Relaxed structures: La2CoNiO6

Shear strain was applied to La2CoNiO6 between [11-20] and [1-100]. The strain is the decrease of the right angle between them, in hundredths of a radian. Only the atoms relaxed in the strained cells.

La2CoNiO6 (R-3), spin-polarized, relaxed in HISS:
{"group": "R-3", "cell": {"a": 5.46, "c": 13.061}, "sites": [["Co", "3b", 0, 0, 0.5], ["La", "6c", 0, 0, 0.2505], ["Ni", "3a", 0, 0, 0], ["O", "18f", 0.0164, 0.4525, 0.2478]]}

La2CoNiO6 (R-3), +1.2% shear strain between [11-20] and [1-100], spin-polarized, relaxed in r2SCAN:
{"group": "P-1", "cell": {"a": 5.382, "b": 5.391, "c": 5.401, "alpha": 61.35, "beta": 61.06, "gamma": 60.77}, "sites": [["Co", "1h", 0.5, 0.5, 0.5], ["La", "2i", 0.2505, 0.25, 0.2508], ["Ni", "1a", 0, 0, 0], ["O", "2i", 0.2033, 0.3099, 0.7401], ["O", "2i", 0.2565, 0.8013, 0.6859], ["O", "2i", 0.3126, 0.7356, 0.2005]]}

La2CoNiO6 (R-3), +1.2% shear strain between [11-20] and [1-100], spin-polarized, relaxed in PBEsol (doubtful):
{"group": "P-1", "cell": {"a": 5.316, "b": 5.325, "c": 5.335, "alpha": 61.54, "beta": 61.25, "gamma": 60.96}, "sites": [["Co", "1h", 0.5, 0.5, 0.5], ["La", "2i", 0.2501, 0.2498, 0.2504], ["Ni", "1a", 0, 0, 0], ["O", "2i", 0.2004, 0.3056, 0.7468], ["O", "2i", 0.2495, 0.8054, 0.6894], ["O", "2i", 0.3089, 0.7399, 0.1968]]}

La2CoNiO6 (R-3), +1.2% shear strain between [11-20] and [1-100], spin-polarized, relaxed in HISS:
{"group": "P-1", "cell": {"a": 5.365, "b": 5.375, "c": 5.385, "alpha": 61.34, "beta": 61.05, "gamma": 60.75}, "sites": [["Co", "1h", 0.5, 0.5, 0.5], ["La", "2i", 0.2503, 0.2502, 0.251], ["Ni", "1a", 0, 0, 0], ["O", "2i", 0.2079, 0.3132, 0.7358], ["O", "2i", 0.2589, 0.7976, 0.6818], ["O", "2i", 0.3167, 0.7307, 0.2043]]}

La2CoNiO6 (R-3), +2.4% shear strain between [11-20] and [1-100], spin-polarized, relaxed in r2SCAN:
{"group": "P-1", "cell": {"a": 5.372, "b": 5.391, "c": 5.41, "alpha": 61.64, "beta": 61.06, "gamma": 60.48}, "sites": [["Co", "1h", 0.5, 0.5, 0.5], ["La", "2i", 0.2508, 0.2496, 0.2511], ["Ni", "1a", 0, 0, 0], ["O", "2i", 0.2056, 0.3078, 0.7408], ["O", "2i", 0.2535, 0.8032, 0.6842], ["O", "2i", 0.3126, 0.7318, 0.2006]]}

La2CoNiO6 (R-3), +2.4% shear strain between [11-20] and [1-100], spin-polarized, relaxed in PBEsol (doubtful):
{"group": "P-1", "cell": {"a": 5.306, "b": 5.325, "c": 5.345, "alpha": 61.83, "beta": 61.25, "gamma": 60.67}, "sites": [["Co", "1h", 0.5, 0.5, 0.5], ["La", "2i", 0.2506, 0.2494, 0.2503], ["Ni", "1a", 0, 0, 0], ["O", "2i", 0.2031, 0.3032, 0.7502], ["O", "2i", 0.2473, 0.8083, 0.6872], ["O", "2i", 0.3081, 0.7346, 0.1978]]}

La2CoNiO6 (R-3), +2.4% shear strain between [11-20] and [1-100], spin-polarized, relaxed in HISS:
{"group": "P-1", "cell": {"a": 5.356, "b": 5.375, "c": 5.394, "alpha": 61.63, "beta": 61.05, "gamma": 60.46}, "sites": [["Co", "1h", 0.5, 0.5, 0.5], ["La", "2i", 0.2503, 0.2496, 0.2516], ["Ni", "1a", 0, 0, 0], ["O", "2i", 0.2108, 0.3104, 0.7353], ["O", "2i", 0.2542, 0.7993, 0.6804], ["O", "2i", 0.3172, 0.7266, 0.204]]}

La2CoNiO6 (R-3), +3.6% shear strain between [11-20] and [1-100], spin-polarized, relaxed in r2SCAN:
{"group": "P-1", "cell": {"a": 5.362, "b": 5.391, "c": 5.42, "alpha": 61.93, "beta": 61.07, "gamma": 60.19}, "sites": [["Co", "1h", 0.5, 0.5, 0.5], ["La", "2i", 0.2512, 0.249, 0.2513], ["Ni", "1a", 0, 0, 0], ["O", "2i", 0.2076, 0.306, 0.7421], ["O", "2i", 0.2513, 0.8052, 0.6825], ["O", "2i", 0.3124, 0.7285, 0.2009]]}

La2CoNiO6 (R-3), +3.6% shear strain between [11-20] and [1-100], spin-polarized, relaxed in PBEsol (doubtful):
{"group": "P-1", "cell": {"a": 5.297, "b": 5.326, "c": 5.354, "alpha": 62.12, "beta": 61.25, "gamma": 60.37}, "sites": [["Co", "1h", 0.5, 0.5, 0.5], ["La", "2i", 0.2516, 0.2498, 0.2484], ["Ni", "1a", 0, 0, 0], ["O", "2i", 0.2085, 0.2983, 0.7646], ["O", "2i", 0.2484, 0.8137, 0.6827], ["O", "2i", 0.3019, 0.7224, 0.204]]}

La2CoNiO6 (R-3), +3.6% shear strain between [11-20] and [1-100], spin-polarized, relaxed in HISS:
{"group": "P-1", "cell": {"a": 5.346, "b": 5.375, "c": 5.404, "alpha": 89.39, "beta": 61.05, "gamma": 60.18}, "sites": [["Co", "1g", 0, 0.5, 0.5], ["La", "2i", 0.4998, 0.7508, 0.2518], ["Ni", "1a", 0, 0, 0], ["O", "2i", 0.0391, 0.2775, 0.2047], ["O", "2i", 0.0531, 0.1985, 0.6785], ["O", "2i", 0.4785, 0.3084, 0.263]]}
